Relaxed structures: Sr2FeAs2O6

One point defect at a time was put into Sr2FeAs2O6: O vacancy (3-fold site); Sr vacancy; O interstitial. The perfect cell has 33 atoms. Its lattice was held, and the atoms relaxed.

Sr2FeAs2O6 (C2/m), spin-polarized, relaxed in PBEsol:
{"group": "C2/m", "cell": {"a": 8.408, "b": 5.838, "c": 6.659, "beta": 110.76}, "sites": [["As", "4i", 0.1031, 0.5, 0.7325], ["Fe", "2a", 0, 0, 0], ["O", "4i", 0.2409, 0, 0.0127], ["O", "8j", 0.0329, 0.257, 0.2714], ["Sr", "4i", 0.2059, 0, 0.6414]]}

Sr2FeAs2O6 (C2/m), spin-polarized, relaxed in r2SCAN:
{"group": "C2/m", "cell": {"a": 8.412, "b": 5.87, "c": 6.765, "beta": 110.03}, "sites": [["As", "4i", 0.105, 0.5, 0.7339], ["Fe", "2a", 0, 0, 0], ["O", "4i", 0.2432, 0, 0.0174], ["O", "8j", 0.029, 0.2607, 0.2699], ["Sr", "4i", 0.2073, 0, 0.6482]]}

A neutral O vacancy (3-fold site) in Sr2FeAs2O6 (C2/m), 33-atom cell, spin-polarized, relaxed in PBEsol:
32
Lattice="-2.3814 0 6.2183 8.4076 0 0.0282 -4.2038 8.7563 -0.0141" pbc="T T T"
Fe 8.263 0 0.141
O 6.191 3.006 0.135
O 1.987 5.751 0.121
Fe 4.22 2.994 0.17
Fe 0.016 5.762 0.156
As 2.908 0 0.989
O -0.422 1.47 1.636
O 3.877 1.486 1.702
As -1.52 2.932 1.699
O -0.357 4.316 1.737
As 2.683 5.824 1.714
O -0.326 7.271 1.688
O 3.782 7.287 1.65
O 3.847 4.44 1.751
Sr 5.773 0 2.193
Sr 1.642 2.719 2.249
Sr -2.562 6.037 2.235
Sr 4.394 2.926 4.038
Sr 0.19 5.831 4.024
Sr 0.2 0 4.092
O 2.209 1.412 4.345
O -1.994 7.344 4.331
As 3.333 0 4.408
As -0.891 2.869 4.607
O -2.007 4.277 4.643
As 3.312 5.888 4.621
O -2.006 1.437 4.67
O 2.196 4.479 4.658
O 2.198 7.319 4.684
O 3.891 0 6.066
O -0.13 2.743 6.173
O -4.334 6.013 6.159

A neutral O vacancy (3-fold site) in Sr2FeAs2O6 (C2/m), 33-atom cell, spin-polarized, relaxed in r2SCAN:
32
Lattice="-2.3611 0 6.3399 8.4114 0 0.0578 -4.2057 8.805 -0.0289" pbc="T T T"
Fe 8.308 0 0.188
Fe 4.217 3.037 0.182
O 6.198 2.98 0.229
Fe 0.011 5.768 0.153
O 1.992 5.825 0.2
As 2.864 0 0.927
O -0.396 7.351 1.645
O -0.442 1.489 1.691
O 3.809 1.454 1.674
O 3.764 7.316 1.72
As -1.524 2.939 1.759
O -0.379 4.304 1.799
O 3.826 4.501 1.828
As 2.682 5.866 1.788
Sr 5.725 0 2.087
Sr 1.672 2.741 2.289
Sr -2.534 6.064 2.26
Sr 0.196 0 4.089
Sr 4.417 2.942 4.232
Sr 0.211 5.863 4.203
O 2.262 1.392 4.388
O -1.943 7.413 4.359
As 3.381 0 4.46
As -0.854 2.882 4.744
O -1.95 4.29 4.745
O 2.255 4.515 4.774
As 3.351 5.923 4.773
O -1.959 1.475 4.857
O 2.247 7.33 4.886
O 3.941 0 6.104
O -0.118 2.874 6.304
O -4.324 5.931 6.275

A neutral Sr vacancy in Sr2FeAs2O6 (C2/m), 33-atom cell, spin-polarized, relaxed in PBEsol:
32
Lattice="-2.3814 0 6.2183 8.4076 0 0.0282 -4.2038 8.7563 -0.0141" pbc="T T T"
O 1.921 0.006 0.205
O 6.046 3.081 0.186
O 1.842 5.685 0.175
O -0.352 1.537 1.424
O 3.853 7.23 1.439
O 3.942 1.413 1.63
O -0.262 7.354 1.616
As 2.778 0.005 1.713
As -1.527 2.875 1.684
As 2.677 5.892 1.7
O -0.445 4.297 1.801
O 3.759 4.47 1.817
Sr 1.578 2.859 2.176
Sr -2.625 5.908 2.166
Sr 6.099 0.005 2.481
Sr 4.348 3.068 4.104
Sr 0.145 5.698 4.092
As -0.913 2.7 4.52
O -1.938 4.196 4.464
O 2.266 4.57 4.478
As 3.291 6.066 4.536
As 3.261 0.004 4.597
O 2.228 1.497 4.617
O -1.976 7.267 4.604
O -2.213 1.461 4.691
O 1.991 7.304 4.706
O -0.092 2.876 6.076
O -4.297 5.891 6.065
O 3.97 0.004 6.195
Fe 6.009 0.005 6.197
Fe 1.808 2.585 6.218
Fe -2.397 6.181 6.205

A neutral Sr vacancy in Sr2FeAs2O6 (C2/m), 33-atom cell, spin-polarized, relaxed in r2SCAN:
32
Lattice="-2.3611 0 6.3399 8.4114 0 0.0578 -4.2057 8.805 -0.0289" pbc="T T T"
O 1.822 5.729 0.223
O 1.917 0.001 0.271
O 6.027 3.094 0.262
O -0.348 1.544 1.402
O 3.854 7.272 1.43
O 3.896 1.39 1.683
As -1.537 2.846 1.707
As 2.666 5.966 1.727
O -0.315 7.421 1.656
As 2.739 0.006 1.79
O -0.494 4.27 1.842
O 3.71 4.544 1.86
Sr 1.598 2.916 2.147
Sr -2.611 5.898 2.105
Sr 6.08 0.004 2.564
Sr 0.152 5.697 4.246
Sr 4.363 3.121 4.289
O -1.863 4.142 4.546
As -0.872 2.655 4.609
O 2.339 4.669 4.568
As 3.331 6.158 4.63
As 3.321 0.008 4.707
O 2.297 1.476 4.739
O -1.911 7.345 4.704
O -2.184 1.447 4.82
O 2.02 7.365 4.845
O -4.261 5.938 6.114
O -0.057 2.872 6.153
O 4 0.005 6.313
Fe -2.376 6.327 6.33
Fe 6.039 0.004 6.354
Fe 1.829 2.494 6.363

A neutral O interstitial in Sr2FeAs2O6 (C2/m), 33-atom cell, spin-polarized, relaxed in PBEsol:
34
Lattice="-2.3814 0 6.2183 8.4076 0 0.0282 -4.2038 8.7563 -0.0141" pbc="T T T"
O 2.028 0.032 0.019
Fe -0.006 0.155 0.02
Fe 4.198 2.935 0.034
O 6.231 3.058 0.033
O -1.995 5.923 0.085
Fe 0.064 5.923 0.082
O 2.012 5.923 0.103
As 2.714 0.074 1.612
O 3.856 1.492 1.634
O -0.347 1.599 1.62
As -1.49 3.016 1.598
O 3.872 4.469 1.587
O 3.872 7.378 1.587
O -0.336 4.426 1.683
As 2.781 5.923 1.686
O -0.336 7.421 1.683
Sr 5.828 0.109 2.235
Sr 1.625 2.982 2.221
Sr -2.501 5.923 2.32
O -4.23 5.923 3.766
Sr -3.944 8.687 3.926
Sr 4.463 3.16 3.954
Sr 0.097 5.923 3.979
O 2.185 1.531 4.501
O -2.019 1.559 4.487
As -0.825 2.925 4.54
O -1.904 4.377 4.521
O -1.904 7.47 4.521
As 3.379 0.165 4.554
O 2.059 4.507 4.695
O 2.059 7.34 4.695
As 3.018 5.923 4.992
O 4.013 0.176 6.165
O -0.191 2.914 6.151

A neutral O interstitial in Sr2FeAs2O6 (C2/m), 33-atom cell, spin-polarized, relaxed in r2SCAN:
34
Lattice="-2.3611 0 6.3399 8.4114 0 0.0578 -4.2057 8.805 -0.0289" pbc="T T T"
Fe 0.003 0.167 0.009
Fe 4.209 2.941 0.038
Fe 0.034 5.956 0.05
O 2.041 0.035 0.053
O 6.246 3.072 0.082
O -2.057 5.956 0.074
O 2.002 5.956 0.149
As 2.712 0.067 1.644
O -0.374 1.636 1.644
As -1.494 3.041 1.615
O 3.832 1.471 1.673
O -0.359 4.434 1.697
O 3.827 4.523 1.663
As 2.749 5.956 1.729
O 3.827 7.39 1.663
O -0.359 7.478 1.697
Sr 1.643 2.997 2.223
Sr 5.848 0.111 2.252
Sr -2.508 5.956 2.333
O -4.154 5.956 3.894
Sr -3.937 8.74 4.03
Sr 4.474 3.173 4.087
Sr 0.109 5.956 4.105
O 2.246 1.521 4.6
O -1.96 1.587 4.571
As -0.79 2.946 4.637
O -1.866 4.38 4.62
O -1.866 7.532 4.62
As 3.415 0.161 4.666
O 2.113 4.56 4.802
O 2.113 7.352 4.802
As 3.06 5.956 5.093
O -0.163 2.935 6.241
O 4.042 0.172 6.27
